Relaxed structures: B4BiAsSb2

Biaxial strain was applied to B4BiAsSb2 in the (001) plane. Positive strain is tensile. Indices refer to the conventional cell of the ordered crystal (Amm2). On the tetragonal axes of the simpler crystal in which Bi and As aren't told apart, (001) is of the type {001}. The atoms and the rest of the lattice relaxed, so that the only stress is the imposed one.

B4BiAsSb2 (Amm2), relaxed in HSE06 (VASP):
{"group": "Amm2", "cell": {"a": 3.659, "b": 7.328, "c": 10.348}, "sites": [["As", "2a", 0, 0, 0.4984], ["B", "2b", 0.5, 0, 0.1298], ["B", "2b", 0.5, 0, 0.6156], ["B", "4d", 0, 0.2329, 0.3778], ["Bi", "2a", 0, 0, 0.9999], ["Sb", "4e", 0.5, 0.2472, 0.2504]]}

B4BiAsSb2 (Amm2), relaxed in PBEsol (GPAW):
{"group": "Amm2", "cell": {"a": 3.654, "b": 7.318, "c": 10.327}, "sites": [["As", "2a", 0, 0, 0.4985], ["B", "2b", 0.5, 0, 0.1303], ["B", "2b", 0.5, 0, 0.6159], ["B", "4d", 0, 0.2328, 0.3775], ["Bi", "2a", 0, 0, 0.9997], ["Sb", "4e", 0.5, 0.2474, 0.2503]]}

B4BiAsSb2 (Amm2), -1.6% biaxial strain in the (001) plane, relaxed in HSE06 (VASP):
{"group": "Amm2", "cell": {"a": 3.602, "b": 7.21, "c": 10.444}, "sites": [["As", "2a", 0, 0, 0.4981], ["B", "2b", 0.5, 0, 0.1301], ["B", "2b", 0.5, 0, 0.6148], ["B", "4d", 0, 0.2333, 0.378], ["Bi", "2a", 0, 0, 0.0003], ["Sb", "4e", 0.5, 0.2479, 0.2503]]}

B4BiAsSb2 (Amm2), -1.6% biaxial strain in the (001) plane, relaxed in PBEsol (GPAW):
{"group": "Amm2", "cell": {"a": 3.595, "b": 7.201, "c": 10.431}, "sites": [["As", "2a", 0, 0, 0.4982], ["B", "2b", 0.5, 0, 0.1307], ["B", "2b", 0.5, 0, 0.6151], ["B", "4d", 0, 0.2332, 0.3776], ["Bi", "2a", 0, 0, 0.0001], ["Sb", "4e", 0.5, 0.2482, 0.2503]]}

B4BiAsSb2 (Amm2), -1.6% biaxial strain in the (001) plane, relaxed in r2SCAN (VASP):
{"group": "Amm2", "cell": {"a": 3.621, "b": 7.251, "c": 10.495}, "sites": [["As", "2a", 0, 0, 0.4979], ["B", "2b", 0.5, 0, 0.1304], ["B", "2b", 0.5, 0, 0.6148], ["B", "4d", 0, 0.2328, 0.378], ["Bi", "2a", 0, 0, 0.0002], ["Sb", "4e", 0.5, 0.2477, 0.2503]]}

B4BiAsSb2 (Amm2), -0.8% biaxial strain in the (001) plane, relaxed in HSE06 (VASP):
{"group": "Amm2", "cell": {"a": 3.631, "b": 7.269, "c": 10.396}, "sites": [["As", "2a", 0, 0, 0.4982], ["B", "2b", 0.5, 0, 0.1299], ["B", "2b", 0.5, 0, 0.6152], ["B", "4d", 0, 0.2331, 0.3779], ["Bi", "2a", 0, 0, 0.0001], ["Sb", "4e", 0.5, 0.2475, 0.2504]]}

B4BiAsSb2 (Amm2), -0.8% biaxial strain in the (001) plane, relaxed in PBEsol (GPAW):
{"group": "Amm2", "cell": {"a": 3.624, "b": 7.26, "c": 10.379}, "sites": [["As", "2a", 0, 0, 0.4984], ["B", "2b", 0.5, 0, 0.1305], ["B", "2b", 0.5, 0, 0.6155], ["B", "4d", 0, 0.233, 0.3776], ["Bi", "2a", 0, 0, 0.9999], ["Sb", "4e", 0.5, 0.2478, 0.2503]]}

B4BiAsSb2 (Amm2), -0.8% biaxial strain in the (001) plane, relaxed in r2SCAN (VASP):
{"group": "Amm2", "cell": {"a": 3.65, "b": 7.31, "c": 10.448}, "sites": [["As", "2a", 0, 0, 0.498], ["B", "2b", 0.5, 0, 0.1302], ["B", "2b", 0.5, 0, 0.6152], ["B", "4d", 0, 0.2326, 0.3779], ["Bi", "2a", 0, 0, 0], ["Sb", "4e", 0.5, 0.2473, 0.2503]]}

B4BiAsSb2 (Amm2), +0.8% biaxial strain in the (001) plane, relaxed in HSE06 (VASP):
{"group": "Amm2", "cell": {"a": 3.689, "b": 7.386, "c": 10.299}, "sites": [["As", "2a", 0, 0, 0.4985], ["B", "2b", 0.5, 0, 0.1296], ["B", "2b", 0.5, 0, 0.616], ["B", "4d", 0, 0.2327, 0.3777], ["Bi", "2a", 0, 0, 0.9997], ["Sb", "4e", 0.5, 0.2468, 0.2504]]}

B4BiAsSb2 (Amm2), +0.8% biaxial strain in the (001) plane, relaxed in PBEsol (GPAW):
{"group": "Amm2", "cell": {"a": 3.683, "b": 7.377, "c": 10.275}, "sites": [["As", "2a", 0, 0, 0.4986], ["B", "2b", 0.5, 0, 0.13], ["B", "2b", 0.5, 0, 0.6163], ["B", "4d", 0, 0.2325, 0.3774], ["Bi", "2a", 0, 0, 0.9995], ["Sb", "4e", 0.5, 0.247, 0.2503]]}

B4BiAsSb2 (Amm2), +0.8% biaxial strain in the (001) plane, relaxed in r2SCAN (VASP):
{"group": "Amm2", "cell": {"a": 3.709, "b": 7.427, "c": 10.351}, "sites": [["As", "2a", 0, 0, 0.4983], ["B", "2b", 0.5, 0, 0.1298], ["B", "2b", 0.5, 0, 0.6161], ["B", "4d", 0, 0.2321, 0.3777], ["Bi", "2a", 0, 0, 0.9997], ["Sb", "4e", 0.5, 0.2465, 0.2504]]}

B4BiAsSb2 (Amm2), +1.6% biaxial strain in the (001) plane, relaxed in HSE06 (VASP):
{"group": "Amm2", "cell": {"a": 3.719, "b": 7.445, "c": 10.251}, "sites": [["As", "2a", 0, 0, 0.4986], ["B", "2b", 0.5, 0, 0.1294], ["B", "2b", 0.5, 0, 0.6164], ["B", "4d", 0, 0.2325, 0.3776], ["Bi", "2a", 0, 0, 0.9996], ["Sb", "4e", 0.5, 0.2465, 0.2504]]}

B4BiAsSb2 (Amm2), +1.6% biaxial strain in the (001) plane, relaxed in PBEsol (GPAW):
{"group": "Amm2", "cell": {"a": 3.712, "b": 7.435, "c": 10.222}, "sites": [["As", "2a", 0, 0, 0.4988], ["B", "2b", 0.5, 0, 0.1298], ["B", "2b", 0.5, 0, 0.6167], ["B", "4d", 0, 0.2323, 0.3774], ["Bi", "2a", 0, 0, 0.9993], ["Sb", "4e", 0.5, 0.2467, 0.2504]]}

B4BiAsSb2 (Amm2), +1.6% biaxial strain in the (001) plane, relaxed in r2SCAN (VASP):
{"group": "Amm2", "cell": {"a": 3.738, "b": 7.486, "c": 10.303}, "sites": [["As", "2a", 0, 0, 0.4984], ["B", "2b", 0.5, 0, 0.1296], ["B", "2b", 0.5, 0, 0.6165], ["B", "4d", 0, 0.2318, 0.3776], ["Bi", "2a", 0, 0, 0.9995], ["Sb", "4e", 0.5, 0.2462, 0.2504]]}

B4BiAsSb2 (Amm2), +1.6% biaxial strain in the (001) plane, other dimensions held, relaxed in HSE06 (VASP):
{"group": "Amm2", "cell": {"a": 3.719, "b": 7.445, "c": 10.344}, "sites": [["As", "2a", 0, 0, 0.4983], ["B", "2b", 0.5, 0, 0.1296], ["B", "2b", 0.5, 0, 0.6162], ["B", "4d", 0, 0.2328, 0.3776], ["Bi", "2a", 0, 0, 0.9999], ["Sb", "4e", 0.5, 0.2465, 0.2504]]}

B4BiAsSb2 (Amm2), +1.6% biaxial strain in the (001) plane, other dimensions held, relaxed in PBEsol (GPAW):
{"group": "Amm2", "cell": {"a": 3.712, "b": 7.435, "c": 10.327}, "sites": [["As", "2a", 0, 0, 0.4985], ["B", "2b", 0.5, 0, 0.1301], ["B", "2b", 0.5, 0, 0.6165], ["B", "4d", 0, 0.2326, 0.3773], ["Bi", "2a", 0, 0, 0.9996], ["Sb", "4e", 0.5, 0.2467, 0.2504]]}

B4BiAsSb2 (Amm2), +1.6% biaxial strain in the (001) plane, other dimensions held, relaxed in r2SCAN (VASP):
{"group": "Amm2", "cell": {"a": 3.738, "b": 7.486, "c": 10.4}, "sites": [["As", "2a", 0, 0, 0.4981], ["B", "2b", 0.5, 0, 0.1298], ["B", "2b", 0.5, 0, 0.6163], ["B", "4d", 0, 0.2321, 0.3776], ["Bi", "2a", 0, 0, 0.9998], ["Sb", "4e", 0.5, 0.2462, 0.2504]]}
